Relaxed structures: PdPtNi2Si4

A uniaxial stress strained PdPtNi2Si4 along [010]. Positive strain is tensile. Indices refer to the conventional cell of the ordered crystal (Pm). The atoms and the rest of the lattice relaxed, so that the only stress is the imposed one.

PdPtNi2Si4 (Pm), +1.5% uniaxial strain along [010], relaxed in r2SCAN (VASP):
{"group": "Pm", "cell": {"a": 5.35, "b": 3.494, "c": 5.805, "beta": 90.05}, "sites": [["Ni", "1a", 0.5021, 0, 0.6941], ["Ni", "1b", 0.9974, 0.5, 0.1951], ["Pd", "1b", 0.4926, 0.5, 0.3144], ["Pt", "1a", 0.007, 0, 0.8128], ["Si", "1a", 0.1702, 0, 0.4131], ["Si", "1a", 0.6778, 0, 0.0784], ["Si", "1b", 0.3291, 0.5, 0.9148], ["Si", "1b", 0.8238, 0.5, 0.5772]]}

PdPtNi2Si4 (Pm), +1.5% uniaxial strain along [010], relaxed in PBEsol (GPAW):
{"group": "Pm", "cell": {"a": 5.332, "b": 3.497, "c": 5.767, "beta": 90.02}, "sites": [["Ni", "1a", 0.5047, 0, 0.692], ["Ni", "1b", 0.995, 0.5, 0.1927], ["Pd", "1b", 0.4897, 0.5, 0.3159], ["Pt", "1a", 0.0094, 0, 0.8144], ["Si", "1a", 0.1698, 0, 0.41], ["Si", "1a", 0.6793, 0, 0.0828], ["Si", "1b", 0.3306, 0.5, 0.9122], ["Si", "1b", 0.8216, 0.5, 0.5799]]}

PdPtNi2Si4 (Pm), +3% uniaxial strain along [010], relaxed in r2SCAN (VASP):
{"group": "Pm", "cell": {"a": 5.324, "b": 3.545, "c": 5.768, "beta": 90.04}, "sites": [["Ni", "1a", 0.502, 0, 0.6944], ["Ni", "1b", 0.9974, 0.5, 0.1948], ["Pd", "1b", 0.4925, 0.5, 0.3144], ["Pt", "1a", 0.007, 0, 0.8126], ["Si", "1a", 0.1702, 0, 0.4104], ["Si", "1a", 0.6777, 0, 0.0815], ["Si", "1b", 0.3287, 0.5, 0.9122], ["Si", "1b", 0.8245, 0.5, 0.5798]]}

PdPtNi2Si4 (Pm), +3% uniaxial strain along [010], relaxed in PBEsol (GPAW):
{"group": "Pm", "cell": {"a": 5.306, "b": 3.548, "c": 5.726, "beta": 90.01}, "sites": [["Ni", "1a", 0.5048, 0, 0.6921], ["Ni", "1b", 0.9948, 0.5, 0.1924], ["Pd", "1b", 0.4896, 0.5, 0.3159], ["Pt", "1a", 0.0095, 0, 0.8143], ["Si", "1a", 0.1697, 0, 0.407], ["Si", "1a", 0.679, 0, 0.0861], ["Si", "1b", 0.3303, 0.5, 0.9093], ["Si", "1b", 0.8223, 0.5, 0.5828]]}

PdPtNi2Si4 (Pm), +4.5% uniaxial strain along [010], relaxed in r2SCAN (VASP):
{"group": "Pm", "cell": {"a": 5.301, "b": 3.597, "c": 5.731, "beta": 90.04}, "sites": [["Ni", "1a", 0.5019, 0, 0.6948], ["Ni", "1b", 0.9973, 0.5, 0.1945], ["Pd", "1b", 0.4925, 0.5, 0.3143], ["Pt", "1a", 0.007, 0, 0.8123], ["Si", "1a", 0.1702, 0, 0.4075], ["Si", "1a", 0.6777, 0, 0.0847], ["Si", "1b", 0.3282, 0.5, 0.9095], ["Si", "1b", 0.8253, 0.5, 0.5824]]}

PdPtNi2Si4 (Pm), +4.5% uniaxial strain along [010], relaxed in PBEsol (GPAW):
{"group": "Pm", "cell": {"a": 5.282, "b": 3.6, "c": 5.687, "beta": 90.0}, "sites": [["Ni", "1a", 0.5048, 0, 0.6924], ["Ni", "1b", 0.9947, 0.5, 0.1922], ["Pd", "1b", 0.4895, 0.5, 0.316], ["Pt", "1a", 0.0095, 0, 0.8142], ["Si", "1a", 0.1697, 0, 0.4039], ["Si", "1a", 0.6787, 0, 0.0893], ["Si", "1b", 0.33, 0.5, 0.9064], ["Si", "1b", 0.8232, 0.5, 0.5856]]}

PdPtNi2Si4 (Pm), +4.5% uniaxial strain along [010], other dimensions held, relaxed in r2SCAN (VASP):
{"group": "Pm", "cell": {"a": 5.375, "b": 3.597, "c": 5.845, "beta": 90.05}, "sites": [["Ni", "1a", 0.4993, 0, 0.6965], ["Ni", "1b", 0.9996, 0.5, 0.1967], ["Pd", "1b", 0.4953, 0.5, 0.3121], ["Pt", "1a", 0.0045, 0, 0.8103], ["Si", "1a", 0.1732, 0, 0.4113], ["Si", "1a", 0.6791, 0, 0.0806], ["Si", "1b", 0.3248, 0.5, 0.9128], ["Si", "1b", 0.8241, 0.5, 0.5798]]}

PdPtNi2Si4 (Pm), +4.5% uniaxial strain along [010], other dimensions held, relaxed in PBEsol (GPAW):
{"group": "Pm", "cell": {"a": 5.36, "b": 3.6, "c": 5.807, "beta": 90.03}, "sites": [["Ni", "1a", 0.5022, 0, 0.6941], ["Ni", "1b", 0.997, 0.5, 0.1942], ["Pd", "1b", 0.4923, 0.5, 0.3136], ["Pt", "1a", 0.007, 0, 0.8119], ["Si", "1a", 0.1729, 0, 0.4078], ["Si", "1a", 0.681, 0, 0.0855], ["Si", "1b", 0.3263, 0.5, 0.9099], ["Si", "1b", 0.8212, 0.5, 0.5829]]}
